Relaxed structures: In2Ga3AlSb6

Shear strain was applied to In2Ga3AlSb6 between [010] and [100]. The strain is the decrease of the right angle between them, in hundredths of a radian. Indices refer to the conventional cell of the ordered crystal (P1). On the hexagonal axes of the simpler crystal in which Al and In aren't told apart, [100] is of the type <11-20>. Only the atoms relaxed in the strained cells.

In2Ga3AlSb6 (Cm), relaxed in PBE (VASP):
{"group": "Cm", "cell": {"a": 23.374, "b": 4.494, "c": 7.799, "beta": 109.44}, "sites": [["Al", "2a", 0.1663, 0.5, 0.9997], ["Ga", "2a", 0.0014, 0.5, 0.5043], ["Ga", "2a", 0.1668, 0, 0.5001], ["Ga", "2a", 0.3321, 0.5, 0.4964], ["In", "2a", 0.0013, 0, 0.997], ["In", "2a", 0.3325, 0, 0], ["Sb", "2a", 0.1256, 0.5, 0.6267], ["Sb", "2a", 0.1298, 0, 0.1294], ["Sb", "2a", 0.2874, 0.5, 0.132], ["Sb", "2a", 0.2904, 0, 0.6134], ["Sb", "2a", 0.456, 0.5, 0.6103], ["Sb", "2a", 0.4604, 0, 0.1407]]}

In2Ga3AlSb6 (started in Cm), relaxed in r2SCAN (VASP):
12
Lattice="-0.0022 4.4458 0.0006 7.7023 0.0036 0.0042 -3.8321 -2.2273 -10.887" pbc="T T T"
Ga -0.009 0.004 -10.851
In -3.806 2.216 -10.864
Sb 0.017 0 -8.149
Sb 3.871 2.222 -8.06
Al -2.552 -0.005 -7.264
Ga 1.307 2.224 -7.255
Sb 5.052 -0.002 -4.617
Sb 1.367 2.222 -4.563
Ga 2.584 -0.001 -3.66
In 6.411 2.221 -3.64
Sb 2.665 0.006 -0.96
Sb 6.309 2.224 -0.853

In2Ga3AlSb6 (Cm), +1.2% shear strain between [010] and [100], relaxed in PBE (VASP):
12
Lattice="0.0245 4.4948 0.0011 7.7985 0.0499 0.0061 -3.8959 -2.2762 -11.0226" pbc="T T T"
Ga -0.007 -0.005 -10.987
In -3.839 2.208 -10.994
Sb 0.003 0.005 -8.25
Sb 3.926 2.275 -8.156
Al -2.59 -0.024 -7.357
Ga 1.323 2.254 -7.342
Sb 5.118 0.033 -4.68
Sb 1.399 2.261 -4.617
Ga 2.623 0.012 -3.698
In -1.29 2.225 -3.693
Sb 2.698 0.025 -0.967
Sb 6.407 2.291 -0.867

In2Ga3AlSb6 (Cm), +1.2% shear strain between [010] and [100], relaxed in r2SCAN (VASP):
12
Lattice="0.0252 4.4458 -0.0005 7.7016 0.051 0.0043 -3.8457 -2.2484 -10.887" pbc="T T T"
Ga -0.008 0.004 -10.851
In -3.791 2.186 -10.866
Sb 0.017 0.009 -8.148
Sb 3.883 2.252 -8.062
Al -2.553 -0.023 -7.266
Ga 1.319 2.234 -7.255
Sb 5.051 0.032 -4.618
Sb 1.381 2.237 -4.563
Ga 2.584 0.013 -3.659
In 6.423 2.252 -3.641
Sb 2.666 0.029 -0.959
Sb 6.323 2.266 -0.854

In2Ga3AlSb6 (Cm), +2.4% shear strain between [010] and [100], relaxed in PBE (VASP):
12
Lattice="0.0515 4.4948 0.0012 7.7986 0.0966 0.0061 -3.9094 -2.2994 -11.0226" pbc="T T T"
Ga -0.007 -0.007 -10.987
In -3.825 2.178 -10.994
Sb 0.004 0.01 -8.25
Sb 3.94 2.302 -8.156
Al -2.59 -0.044 -7.357
Ga 1.336 2.26 -7.341
Sb 5.119 0.066 -4.68
Sb 1.412 2.275 -4.617
Ga 2.623 0.025 -3.698
In 6.522 2.304 -3.686
Sb 2.698 0.047 -0.968
Sb 6.421 2.335 -0.866

In2Ga3AlSb6 (Cm), +2.4% shear strain between [010] and [100], relaxed in r2SCAN (VASP):
12
Lattice="0.0518 4.4458 -0.0004 7.7016 0.0973 0.0043 -3.859 -2.2713 -10.887" pbc="T T T"
In -3.78 2.153 -10.867
Ga -0.011 0.004 -10.848
Sb 0.019 0.016 -8.147
Sb 3.897 2.276 -8.063
Al -2.55 -0.047 -7.268
Ga 1.334 2.241 -7.253
Sb 5.051 0.063 -4.621
Sb 1.395 2.256 -4.562
Ga 2.586 0.032 -3.658
In 6.437 2.278 -3.642
Sb 2.664 0.052 -0.958
Sb 6.333 2.306 -0.856

In2Ga3AlSb6 (Cm), +3.6% shear strain between [010] and [100], relaxed in PBE (VASP):
12
Lattice="0.0785 4.4948 0.0012 7.7986 0.1434 0.0061 -3.923 -2.3227 -11.0226" pbc="T T T"
Ga -0.007 -0.008 -10.987
In -3.812 2.147 -10.994
Sb 0.003 0.016 -8.25
Sb 3.953 2.329 -8.156
Al -2.59 -0.065 -7.358
Ga 1.35 2.267 -7.341
Sb 5.119 0.097 -4.681
Sb 1.425 2.289 -4.617
Ga 2.623 0.039 -3.698
In 6.535 2.333 -3.686
Sb 2.697 0.069 -0.968
Sb 6.434 2.377 -0.867

In2Ga3AlSb6 (Cm), +3.6% shear strain between [010] and [100], relaxed in r2SCAN (VASP):
12
Lattice="0.0785 4.4458 -0.0004 7.7016 0.1436 0.0043 -3.8724 -2.2943 -10.887" pbc="T T T"
In -3.768 2.119 -10.868
Ga -0.014 0.004 -10.846
Sb 0.02 0.023 -8.146
Sb 3.911 2.303 -8.064
Al -2.549 -0.068 -7.269
Ga 1.349 2.249 -7.251
Sb 5.053 0.092 -4.622
Sb 1.408 2.273 -4.561
Ga 2.587 0.049 -3.657
In 6.452 2.303 -3.643
Sb 2.662 0.076 -0.957
Sb 6.344 2.346 -0.857
